Relaxed structures: CuAlSTe

In CuAlSTe, one Te atom in 8 was replaced by Cl, Sb or Bi. All runs used one cell of 32 atoms, in which the atoms and the lattice relaxed.

CuAlSTe (Cc), relaxed in r2SCAN+D3(BJ):
{"group": "Cc", "cell": {"a": 7.956, "b": 7.952, "c": 6.794, "beta": 124.71}, "sites": [["Al", "4a", 0.4552, 0.1059, 0.0015], ["Cu", "4a", 0.0006, 0.1513, 0.9998], ["S", "4a", 0.3499, 0.1215, 0.2511], ["Te", "4a", 0.3525, 0.3793, 0.7501]]}

CuAlSTe (Cc), relaxed in r2SCANh:
{"group": "Cc", "cell": {"a": 8.01, "b": 8.011, "c": 6.818, "beta": 124.72}, "sites": [["Al", "4a", 0.4558, 0.1061, 0.0014], ["Cu", "4a", 0.0001, 0.1506, 0], ["S", "4a", 0.3513, 0.12, 0.251], ["Te", "4a", 0.3512, 0.3781, 0.7503]]}

Cl substituting for Te in CuAlSTe (Cc), 1 in 8, relaxed in r2SCAN:
32
Lattice="8.0496 0.0389 0.0021 -3.8783 8.0099 5.6838 -3.9565 -7.9265 5.5089" pbc="T T T"
S 4.236 -0.977 1.392
Te 0.173 -0.936 1.423
Cu 6.066 -1.974 2.37
Al 2.408 -0.851 2.762
Cu 2.082 2.879 2.832
Al -1.561 3.186 2.896
Te 2.282 -3.014 4.198
S 2.225 1 4.15
Cl -1.39 1.251 4.167
S -1.734 5.029 4.221
Te 2.292 5.025 4.244
S -1.695 -2.993 4.408
Al 0.402 -7.079 5.498
Cu -3.912 -6.696 5.509
Al -3.573 -3.095 5.635
Al 0.477 0.96 5.597
Cu 0.106 5.248 5.623
Cu 0.186 -2.744 5.692
Al -3.551 4.911 5.652
Cu 3.729 1.322 5.764
S -3.581 3.026 6.938
Te 0.348 -4.961 7.044
S -3.737 -4.928 7.011
Te -3.697 -0.856 6.959
S 0.319 -0.849 6.965
Te 0.269 3.076 7.004
Al -5.465 3.49 8.267
Cu -5.867 -0.99 8.381
Al -1.498 -0.71 8.366
Cu -1.848 2.827 8.43
S -1.615 1.046 9.842
Te -5.652 1.204 9.751

Cl substituting for Te in CuAlSTe (Cc), 1 in 8, relaxed in PBEsol:
32
Lattice="7.9972 0.0261 -0.0013 -3.8679 7.9474 5.6294 -3.9206 -7.8779 5.4919" pbc="T T T"
S 4.241 -0.992 1.386
Te 0.153 -0.91 1.422
Cu 6.025 -1.906 2.397
Al 2.403 -0.843 2.74
Cu 2.055 2.84 2.786
Al -1.562 3.16 2.879
S 2.249 1.017 4.112
Te 2.247 -3.014 4.16
Cl -1.395 1.223 4.161
S -1.713 5.019 4.193
Te 2.243 4.956 4.204
S -1.663 -2.984 4.338
Al 0.416 -7.045 5.47
Cu -3.905 -6.649 5.495
Al -3.555 -3.1 5.583
Cu 0.177 -2.725 5.633
Al 0.501 0.945 5.559
Al -3.545 4.876 5.603
Cu 0.086 5.22 5.573
Cu 3.703 1.293 5.742
Te -3.682 -0.865 6.918
S 0.344 -0.882 6.915
S -3.566 2.994 6.914
S -3.699 -4.928 6.968
Te 0.33 -4.91 6.984
Te 0.256 3.077 6.967
Al -5.439 3.38 8.244
Cu 2.156 -1.002 8.315
Al -1.473 -0.73 8.312
Cu -1.853 2.784 8.368
Te -5.651 1.127 9.699
S -1.587 1.043 9.769

Cl substituting for Te in CuAlSTe (Cc), 1 in 8, relaxed in r2SCAN+D3(BJ):
32
Lattice="7.999 0.0372 0.0054 -3.853 7.9603 5.648 -3.9279 -7.879 5.4783" pbc="T T T"
S 4.218 -0.968 1.392
Te 0.174 -0.917 1.42
Cu 6.035 -1.956 2.366
Al 2.398 -0.847 2.75
Cu 2.062 2.862 2.819
Al -1.558 3.158 2.887
S 2.213 0.994 4.126
Cl -1.405 1.22 4.147
Te 2.269 -3.002 4.175
S -1.725 5.002 4.196
Te 2.273 4.993 4.224
S -1.675 -2.978 4.382
Al 0.403 -7.037 5.467
Cu -3.885 -6.649 5.476
Al -3.548 -3.083 5.602
Al 0.465 0.95 5.559
Al -3.532 4.888 5.624
Cu 0.096 5.225 5.59
Cu 0.19 -2.73 5.662
Cu 3.725 1.312 5.717
Te -3.667 -0.851 6.913
S 0.327 -0.849 6.926
S -3.546 3.004 6.895
S -3.714 -4.904 6.976
Te 0.343 -4.932 7.007
Te 0.271 3.06 6.96
Al -5.421 3.467 8.212
Cu -5.824 -0.99 8.329
Al -1.481 -0.708 8.317
Cu -1.831 2.805 8.382
Te -5.613 1.194 9.688
S -1.596 1.039 9.787

Cl substituting for Te in CuAlSTe (Cc), 1 in 8, relaxed in HSE06:
32
Lattice="8.1082 0.0426 0.0242 -3.8875 8.0699 5.6582 -3.9735 -7.9946 5.4912" pbc="T T T"
Te 0.191 -0.963 1.428
S 4.244 -0.956 1.399
Cu 6.092 -1.941 2.385
Al 2.419 -0.856 2.769
Cu 2.112 2.907 2.827
Al -1.569 3.214 2.873
Cl -1.363 1.288 4.142
Te 2.335 -3.018 4.2
S 2.237 0.992 4.155
S -1.755 5.036 4.214
Te 2.344 5.076 4.24
S -1.706 -3.058 4.369
Al 0.413 -7.131 5.489
Cu -3.92 -6.772 5.49
Al -3.582 -3.12 5.607
Al 0.486 0.982 5.594
Al -3.578 4.944 5.641
Cu 0.127 5.288 5.605
Cu 0.199 -2.773 5.678
Cu 3.77 1.323 5.783
Te -3.683 -0.888 6.933
S 0.323 -0.836 6.946
S -3.597 3.065 6.93
Te 0.387 -5.014 7.028
S -3.756 -4.948 6.984
Te 0.318 3.101 6.992
Al -5.486 3.471 8.247
Cu -5.881 -1.016 8.344
Al -1.494 -0.73 8.344
Cu -1.823 2.854 8.416
Te -5.641 1.2 9.714
S -1.612 1.026 9.815

Sb substituting for Te in CuAlSTe (Cc), 1 in 8, spin-polarized, relaxed in r2SCAN:
32
Lattice="8.017 0.0107 0.0316 -3.87 7.9917 5.564 -3.8914 -8.0361 5.6127" pbc="T T T"
S 4.208 -0.961 1.39
Te 0.184 -0.927 1.439
Cu 6.012 -1.234 2.822
Al 2.424 -0.837 2.819
Cu 2.081 2.799 2.784
Al -1.573 3.111 2.824
S -1.706 -3.069 4.187
Te 2.282 -3.03 4.215
Sb -1.746 0.881 4.173
S 2.305 0.981 4.2
S -1.702 4.979 4.195
Te 2.294 4.977 4.201
Al 0.482 -7.153 5.624
Cu 4.123 -6.792 5.637
Al -3.524 -3.189 5.584
Cu 0.11 -2.8 5.61
Al 0.454 0.799 5.564
Cu 4.129 1.161 5.608
Al -3.523 4.856 5.577
Cu 0.127 5.182 5.596
S -3.651 -4.983 7.003
Te 0.351 -4.966 7.013
Te -3.638 -0.998 7.001
S 0.399 -0.998 7.026
S -3.617 3.006 6.952
Te 0.361 3.002 6.986
Al -5.451 3.101 8.35
Cu -5.807 -1.25 8.404
Al -1.42 -0.875 8.4
Cu -1.801 2.777 8.388
Te -5.595 0.934 9.785
S -1.571 0.952 9.79

Sb substituting for Te in CuAlSTe (Cc), 1 in 8, spin-polarized, relaxed in PBEsol:
32
Lattice="7.9439 0.0089 0.0154 -3.8476 7.927 5.5496 -3.8656 -7.9679 5.5959" pbc="T T T"
S 4.189 -0.981 1.368
Te 0.16 -0.906 1.432
Cu 5.94 -1.245 2.793
Al 2.405 -0.825 2.801
Cu 2.053 2.767 2.767
Al -1.552 3.067 2.82
S -1.678 -3.013 4.175
Te 2.234 -3.019 4.194
Sb -1.773 0.851 4.161
S 2.294 1.002 4.178
Te 2.248 4.917 4.177
S -1.676 4.954 4.172
Al 0.432 0.795 5.532
Al 0.479 -7.093 5.599
Cu 4.072 -6.733 5.607
Al -3.494 -3.156 5.571
Cu 0.092 -2.762 5.587
Cu 4.065 1.174 5.584
Al -3.489 4.814 5.563
Cu 0.106 5.144 5.567
S -3.578 2.961 6.938
S -3.607 -4.964 6.976
Te 0.32 -4.905 6.981
Te -3.645 -0.965 6.982
S 0.401 -1.006 6.991
Te 0.325 2.995 6.957
Al -5.411 3.082 8.332
Cu -5.782 -1.247 8.384
Al -1.419 -0.865 8.366
Cu -1.806 2.751 8.359
S -1.554 0.971 9.75
Te -5.582 0.909 9.757

Sb substituting for Te in CuAlSTe (Cc), 1 in 8, spin-polarized, relaxed in r2SCAN+D3(BJ):
32
Lattice="7.9694 0.0113 0.0313 -3.8464 7.943 5.5353 -3.8691 -7.9889 5.5853" pbc="T T T"
S 4.184 -0.957 1.38
Te 0.179 -0.917 1.434
Cu 5.97 -1.234 2.806
Al 2.41 -0.831 2.804
Cu 2.067 2.781 2.77
Al -1.562 3.091 2.811
S -1.693 -3.05 4.166
Te 2.266 -3.015 4.194
Sb -1.739 0.87 4.151
S 2.295 0.979 4.178
S -1.689 4.95 4.174
Te 2.279 4.945 4.179
Al 0.452 0.793 5.535
Al -3.501 4.828 5.549
Al 0.48 -7.109 5.596
Cu 4.096 -6.749 5.61
Al -3.502 -3.17 5.556
Cu 0.106 -2.78 5.581
Cu 4.1 1.158 5.582
Cu 0.125 5.15 5.567
S -3.59 2.985 6.916
Te 0.357 2.985 6.95
S -3.627 -4.955 6.969
Te 0.347 -4.933 6.978
Te -3.618 -0.989 6.967
S 0.402 -0.994 6.99
Cu -1.793 2.758 8.346
Al -5.417 3.079 8.306
Cu -5.773 -1.246 8.363
Al -1.409 -0.871 8.357
Te -5.564 0.924 9.737
S -1.558 0.948 9.74

Sb substituting for Te in CuAlSTe (Cc), 1 in 8, spin-polarized, relaxed in r2SCANh:
32
Lattice="8.0258 0.0137 0.0438 -3.8628 7.9979 5.5466 -3.8901 -8.0471 5.5979" pbc="T T T"
S 4.207 -0.954 1.392
Te 0.192 -0.932 1.443
Cu 6.02 -1.235 2.826
Al 2.428 -0.84 2.818
Cu 2.087 2.808 2.782
Al -1.575 3.12 2.815
S -1.708 -3.085 4.177
Te 2.3 -3.028 4.211
Sb -1.724 0.885 4.159
S 2.311 0.973 4.194
S -1.709 4.978 4.185
Te 2.311 4.991 4.197
Al 0.484 -7.161 5.616
Cu 4.134 -6.801 5.635
Al -3.523 -3.192 5.568
Cu 0.121 -2.81 5.6
Al 0.468 0.801 5.56
Cu 4.139 1.156 5.605
Al -3.526 4.863 5.563
Cu 0.132 5.182 5.58
S -3.616 3.014 6.93
S -3.655 -4.979 6.986
Te 0.368 -4.98 7.003
Te -3.617 -1.007 6.982
S 0.406 -0.993 7.014
Te 0.384 2.999 6.972
Al -5.447 3.097 8.325
Cu -5.797 -1.247 8.378
Al -1.41 -0.88 8.383
Cu -1.786 2.78 8.368
Te -5.578 0.938 9.76
S -1.565 0.941 9.771

Sb substituting for Te in CuAlSTe (Cc), 1 in 8, spin-polarized, relaxed in HSE06:
32
Lattice="8.0786 0.0156 0.0606 -3.8746 8.0452 5.5369 -3.9058 -8.099 5.5916" pbc="T T T"
S 4.227 -0.948 1.4
Te 0.206 -0.941 1.451
Cu 6.056 -1.254 2.836
Al 2.445 -0.85 2.824
Cu 2.105 2.831 2.786
Al -1.585 3.138 2.811
Sb -1.706 0.889 4.148
S -1.718 -3.12 4.175
Te 2.338 -3.039 4.217
S 2.329 0.966 4.198
S -1.723 4.996 4.182
Te 2.348 5.031 4.202
Al 0.491 -7.203 5.619
Cu 4.172 -6.844 5.647
Al -3.539 -3.207 5.56
Cu 0.136 -2.833 5.602
Al 0.485 0.807 5.565
Cu 4.172 1.16 5.611
Al -3.545 4.897 5.557
Cu 0.142 5.209 5.576
S -3.634 3.042 6.919
S -3.676 -4.995 6.98
Te 0.396 -5.02 7.008
Te -3.608 -1.018 6.972
S 0.418 -0.989 7.017
Te 0.416 3.009 6.972
Al -5.468 3.108 8.312
Cu -5.811 -1.254 8.365
Al -1.404 -0.89 8.381
Cu -1.777 2.797 8.362
Te -5.581 0.948 9.749
S -1.563 0.932 9.769

Bi substituting for Te in CuAlSTe (Cc), 1 in 8, spin-polarized, relaxed in r2SCAN:
32
Lattice="8.0295 0.006 0.0347 -3.8786 8.0114 5.5723 -3.8907 -8.0495 5.6185" pbc="T T T"
S 4.202 -0.966 1.374
Te 0.187 -0.927 1.435
Cu 6.007 -1.36 2.743
Al 2.427 -0.839 2.821
Cu 2.087 2.815 2.781
Al -1.569 3.138 2.821
S -1.695 -3.08 4.202
Te 2.296 -3.031 4.22
Bi -1.793 0.833 4.171
S 2.31 0.99 4.196
S -1.703 4.997 4.204
Te 2.302 4.989 4.207
Al 0.493 -7.157 5.626
Cu 4.139 -6.798 5.649
Al -3.522 -3.18 5.589
Cu 0.127 -2.796 5.622
Al 0.472 0.797 5.586
Al -3.525 4.875 5.582
Cu 0.13 5.187 5.598
Cu 4.029 1.187 5.698
S -3.645 -4.976 7.004
Te 0.362 -4.968 7.016
Te -3.631 -0.992 7.019
S -3.62 3.032 6.978
Te 0.373 3.01 6.998
S 0.42 -1.001 7.05
Cu -5.803 -1.242 8.428
Al -1.406 -0.872 8.417
Cu -1.789 2.788 8.403
Al -5.459 3.114 8.371
Te -5.597 0.945 9.802
S -1.564 0.96 9.805

Bi substituting for Te in CuAlSTe (Cc), 1 in 8, spin-polarized, relaxed in PBEsol:
32
Lattice="7.9621 0.006 0.0289 -3.85 7.9444 5.5499 -3.862 -7.9816 5.595" pbc="T T T"
S 4.181 -0.981 1.359
Te 0.161 -0.894 1.435
Cu 5.939 -1.384 2.718
Al 2.409 -0.828 2.808
Cu 2.063 2.788 2.761
Al -1.554 3.095 2.822
S -1.661 -3.037 4.188
Te 2.256 -3.021 4.2
Bi -1.811 0.787 4.157
S 2.305 1.015 4.169
Te 2.265 4.933 4.183
S -1.668 4.972 4.185
Al 0.495 -7.092 5.601
Cu 4.091 -6.729 5.621
Al -3.492 -3.153 5.568
Cu 0.114 -2.755 5.593
Al 0.464 0.788 5.552
Al -3.493 4.84 5.562
Cu 0.122 5.147 5.57
Cu 3.972 1.197 5.672
S -3.602 -4.956 6.978
Te 0.342 -4.902 6.983
Te -3.623 -0.959 6.99
S 0.44 -1.011 7.015
S -3.569 2.988 6.95
Te 0.349 3 6.964
Al -5.412 3.085 8.336
Cu -5.764 -1.242 8.397
Al -1.39 -0.859 8.376
Cu -1.787 2.76 8.363
Te -5.573 0.917 9.767
S -1.534 0.98 9.758

Bi substituting for Te in CuAlSTe (Cc), 1 in 8, spin-polarized, relaxed in r2SCAN+D3(BJ):
32
Lattice="7.9815 0.0065 0.0348 -3.8548 7.9629 5.5429 -3.8678 -8.0024 5.5905" pbc="T T T"
S 4.177 -0.961 1.364
Te 0.181 -0.917 1.43
Cu 5.965 -1.362 2.728
Al 2.413 -0.833 2.806
Cu 2.074 2.797 2.766
Al -1.56 3.115 2.809
Bi -1.787 0.82 4.15
S -1.681 -3.063 4.182
Te 2.28 -3.015 4.199
S 2.299 0.988 4.173
S -1.689 4.967 4.182
Te 2.287 4.957 4.184
Al 0.492 -7.114 5.598
Cu 4.111 -6.755 5.622
Al -3.5 -3.162 5.561
Cu 0.124 -2.774 5.592
Al 0.47 0.792 5.555
Al -3.503 4.847 5.554
Cu 0.129 5.156 5.569
Cu 4.001 1.184 5.671
S -3.592 3.013 6.942
S -3.622 -4.949 6.971
Te 0.359 -4.934 6.98
Te -3.61 -0.984 6.984
S 0.425 -0.996 7.014
Te 0.37 2.994 6.961
Al -5.423 3.092 8.326
Cu -5.766 -1.239 8.386
Al -1.394 -0.867 8.372
Cu -1.779 2.769 8.36
Te -5.565 0.935 9.753
S -1.55 0.956 9.754

Bi substituting for Te in CuAlSTe (Cc), 1 in 8, spin-polarized, relaxed in r2SCANh:
32
Lattice="8.0382 0.0073 0.0457 -3.8738 8.0195 5.5551 -3.8885 -8.0597 5.6024" pbc="T T T"
S 4.202 -0.959 1.375
Te 0.197 -0.934 1.438
Cu 6.015 -1.362 2.744
Al 2.433 -0.842 2.819
Cu 2.094 2.823 2.779
Al -1.573 3.145 2.813
S -1.698 -3.094 4.191
Te 2.315 -3.028 4.215
Bi -1.773 0.84 4.157
S 2.315 0.98 4.191
S -1.711 4.996 4.192
Te 2.318 5.002 4.202
Al 0.496 -7.166 5.616
Cu -3.888 -6.816 5.6
Al -3.521 -3.182 5.573
Cu 0.137 -2.805 5.61
Al 0.483 0.801 5.577
Al -3.528 4.883 5.567
Cu 0.135 5.187 5.581
Cu 4.038 1.184 5.698
S -3.65 -4.971 6.986
Te 0.379 -4.982 7.002
Te -3.612 -0.999 6.998
S 0.425 -0.994 7.036
S -3.621 3.044 6.958
Te 0.394 3.007 6.983
Al -5.456 3.114 8.347
Cu -5.793 -1.238 8.4
Al -1.397 -0.875 8.398
Cu -1.775 2.793 8.382
S -1.559 0.95 9.784
Te -5.581 0.951 9.776

Bi substituting for Te in CuAlSTe (Cc), 1 in 8, spin-polarized, relaxed in HSE06:
32
Lattice="8.0902 0.0071 0.0622 -3.8877 8.0709 5.5475 -3.9018 -8.1112 5.5949" pbc="T T T"
S 4.219 -0.954 1.382
Te 0.211 -0.945 1.445
Cu 6.05 -1.39 2.748
Al 2.449 -0.85 2.827
Cu 2.11 2.846 2.782
Al -1.588 3.162 2.812
Bi -1.756 0.837 4.143
S -1.708 -3.13 4.189
Te 2.352 -3.04 4.221
S 2.333 0.975 4.196
S -1.725 5.017 4.189
Te 2.353 5.045 4.208
Al 0.506 -7.208 5.618
Cu -3.9 -6.86 5.596
Al -3.537 -3.197 5.566
Cu 0.153 -2.824 5.612
Al 0.497 0.81 5.582
Al -3.548 4.922 5.563
Cu 0.143 5.216 5.578
Cu 4.072 1.193 5.707
S -3.639 3.077 6.949
S -3.671 -4.987 6.982
Te 0.406 -5.021 7.004
Te -3.6 -1.008 6.986
S 0.439 -0.987 7.04
Te 0.425 3.02 6.984
Al -5.478 3.128 8.336
Cu -5.805 -1.241 8.386
Al -1.39 -0.882 8.397
Cu -1.766 2.814 8.378
S -1.557 0.944 9.783
Te -5.584 0.963 9.766
